Monoclinic Pd3Co4Ni from first principles

Pd3Co4Ni was built from Rh3Co4Ni (Pm; itself made from Co by substitution) by replacing Rh by Pd.

We optimised the atoms and lattice with plane-wave PBEsol in Quantum ESPRESSO, keeping the symmetry. We then ran r2SCAN (VASP) on the result. For comparison we relaxed it with the machine-learned potential MACE-MPA-0.

Computing times, on virtual CPUs of a shared Intel Xeon server
Method | k-points | One run
PBEsol (Quantum ESPRESSO) | 7×14×5 | 7.2 min on 16 CPUs
r2SCAN (VASP) | 7×14×5 | not given
MACE-MPA-0 | n/a | under 1 s on 1 CPU
PBEsol+DMFT (w2dynamics) | 14×6×6 | not given
One run is the wall time to compute the 8-atom cell from scratch, at fixed geometry with those k-points, plus any analysis of its bands, orbitals and charges, which differs between methods. DMFT's k-points and times are for primitive cells, which can have fewer atoms, and one run covers its bands and all the iterations of its loop.

The density of states is a broadened average over interpolated bands, and can be 20% or more from the value at the Fermi level itself. The spins were started parallel, and another order may lie lower.

Monoclinic, Pm (No. 6), with a = 5.254 Å, b = 2.603 Å, c = 7.117 Å, β = 90.2°
Co 1a (0.029, 0, 0.502), 1a (0.467, 0, 0.501), 1b (0.256, 1/2, 0.743), 1a (0.494, 0, 0.997)
Ni 1b (0.256, 1/2, 0.257)
Pd 1a (0.012, 0, 0.000), 1b (0.743, 1/2, 0.266), 1b (0.743, 1/2, 0.733)

Property | Method and value
Formation energy (eV/atom) | PBEsol gives 0.057, MACE-MPA-0 gives 0.053
Spin moment per atom (μB) | PBEsol gives 1.12, r2SCAN gives 1.19
Volume per atom (Å³) | PBEsol gives 12.17, MACE-MPA-0 gives 12.84
Bulk modulus (GPa) | MACE-MPA-0 gives 179
Density of states at E_F (states/eV per atom) | PBEsol gives 1.04, r2SCAN gives 0.81

It has no band gap in PBEsol, and the states at the Fermi level are mainly Co d. Dynamical mean-field theory (PBEsol+DMFT in w2dynamics; U = 7.3 eV and J = 0.88 eV on Co d; U = 8.5 eV and J = 0.93 eV on Ni d; U = 5.1 eV and J = 0.7 eV on Pd d) describes the paramagnet at 600 K. Such results depend on U and J. The paramagnet is a metal whose quasiparticles are damped, so its mass enhancement is rough. It has a mass enhancement of 3.9 and unscreened d moments of up to 1.7 μB.

At 0 K, MACE-MPA-0 finds no imaginary vibration in a supercell of 64 atoms. In PBEsol it is unstable against its elements.